Relaxed structures: SrNiTeO6

In SrNiTeO6, every Te atom was replaced by S or Se. Each began in the structure of SrNiTeO6, and the atoms and the lattice relaxed within its symmetry.

SrNiTeO6 (P312), relaxed in LDA:
{"group": "P312", "cell": {"a": 4.969, "c": 5.34}, "sites": [["Ni", "1d", "1/3", "2/3", 0.5], ["O", "6l", 0.0116, 0.3822, 0.6989], ["Sr", "1a", 0, 0, 0], ["Te", "1f", "2/3", "1/3", 0.5]]}

SrNiTeO6 (P312), relaxed in HISS+SOC:
{"group": "P312", "cell": {"a": 4.96, "c": 5.445}, "sites": [["Ni", "1d", "1/3", "2/3", 0.5], ["O", "6l", 0.0083, 0.3815, 0.6915], ["Sr", "1a", 0, 0, 0], ["Te", "1f", "2/3", "1/3", 0.5]]}

SrNiSO6 (P312), relaxed in LDA:
{"group": "P312", "cell": {"a": 4.653, "c": 5.277}, "sites": [["Ni", "1d", "1/3", "2/3", 0.5], ["O", "6l", 0.3939, 0.0305, 0.6813], ["S", "1f", "2/3", "1/3", 0.5], ["Sr", "1a", 0, 0, 0]]}

SrNiSO6 (P312), relaxed in r2SCAN+rVV10:
{"group": "P312", "cell": {"a": 4.685, "c": 5.353}, "sites": [["Ni", "1d", "1/3", "2/3", 0.5], ["O", "6l", 0.394, 0.0309, 0.6798], ["S", "1f", "2/3", "1/3", 0.5], ["Sr", "1a", 0, 0, 0]]}

SrNiSO6 (P312), relaxed in HISS+SOC:
{"group": "P312", "cell": {"a": 4.637, "c": 5.368}, "sites": [["Ni", "1d", "1/3", "2/3", 0.5], ["O", "6l", 0.3943, 0.0305, 0.6756], ["S", "1f", "2/3", "1/3", 0.5], ["Sr", "1a", 0, 0, 0]]}

SrNiSeO6 (P312), relaxed in LDA:
{"group": "P312", "cell": {"a": 4.795, "c": 5.334}, "sites": [["Ni", "1d", "1/3", "2/3", 0.5], ["O", "6l", 0.3822, 0.0076, 0.6911], ["Se", "1f", "2/3", "1/3", 0.5], ["Sr", "1a", 0, 0, 0]]}

SrNiSeO6 (P312), relaxed in r2SCAN+rVV10:
{"group": "P312", "cell": {"a": 4.826, "c": 5.412}, "sites": [["Ni", "1d", "1/3", "2/3", 0.5], ["O", "6l", 0.3833, 0.0095, 0.6892], ["Se", "1f", "2/3", "1/3", 0.5], ["Sr", "1a", 0, 0, 0]]}

SrNiSeO6 (P312), relaxed in HISS+SOC:
{"group": "P312", "cell": {"a": 4.778, "c": 5.428}, "sites": [["Ni", "1d", "1/3", "2/3", 0.5], ["O", "6l", 0.3841, 0.0106, 0.6841], ["Se", "1f", "2/3", "1/3", 0.5], ["Sr", "1a", 0, 0, 0]]}

SrNiSeO6 (P312), held on the lattice of SrNiTeO6, relaxed in LDA:
{"group": "P312", "cell": {"a": 4.969, "c": 5.341}, "sites": [["Ni", "1d", "1/3", "2/3", 0.5], ["O", "6l", 0.3879, 0.0096, 0.6897], ["Se", "1f", "2/3", "1/3", 0.5], ["Sr", "1a", 0, 0, 0]]}

SrNiSeO6 (P312), held on the lattice of SrNiTeO6, relaxed in r2SCAN+rVV10:
{"group": "P312", "cell": {"a": 5.0, "c": 5.42}, "sites": [["Ni", "1d", "1/3", "2/3", 0.5], ["O", "6l", 0.3892, 0.0119, 0.688], ["Se", "1f", "2/3", "1/3", 0.5], ["Sr", "1a", 0, 0, 0]]}

SrNiSeO6 (P312), held on the lattice of SrNiTeO6, relaxed in HISS+SOC:
{"group": "P312", "cell": {"a": 4.96, "c": 5.444}, "sites": [["Ni", "1d", "1/3", "2/3", 0.5], ["O", "6l", 0.3908, 0.0132, 0.6824], ["Se", "1f", "2/3", "1/3", 0.5], ["Sr", "1a", 0, 0, 0]]}
